Trigonal Sn2PtTe6 from first principles

This crystal was built from Sn2PtS6 (P-3m1; itself made from SnS2 by substitution) by replacing S by Te.

How was it computed?
Structure relaxed by PBE+D3(BJ) in the program GPAW.

Computing times, on virtual CPUs of a shared server
Method | k-points | One run
PBE+D3(BJ) (GPAW) | 9×9×2 | 2.8 min on 2 CPUs
r2SCAN+rVV10 (VASP) | 9×9×2 | not given
HSE06 (VASP) | 5×5×1 | not given
One run is the wall time to compute the 9-atom cell from scratch, at fixed geometry with those k-points, plus any analysis of its bands, orbitals and charges, which differs between methods.

The density of states is a broadened average over interpolated bands, and can be 20% or more from the value at the Fermi level itself.

What does the calculation predict?
Formation energy (eV/atom): PBE+D3(BJ) gives −0.229
Volume per atom (Å³): PBE+D3(BJ) gives 27.88
Density of states at E_F (states/eV per atom): PBE+D3(BJ) gives 0.50

It has no band gap in PBE+D3(BJ), and the states at the Fermi level are mainly Te p. With 12×12×3 k-points in place of 9×9×2, PBE+D3(BJ) gives a density of states at E_F of 0.44 states/eV per atom.

Where are the atoms?
data_Sn2PtTe6
_symmetry_space_group_name_H-M 'P-3m1'
_symmetry_Int_Tables_number 164
_cell_length_a 4.132
_cell_length_b 4.132
_cell_length_c 16.97
_cell_angle_alpha 90
_cell_angle_beta 90
_cell_angle_gamma 120
loop_
_atom_site_label
_atom_site_fract_x
_atom_site_fract_y
_atom_site_fract_z
Te1 0.3333 0.6667 0.0771
Te2 0.6667 0.3333 0.2148
Te3 0.3333 0.6667 0.4277
Sn1 0 0 0.3226
Pt1 0 0 0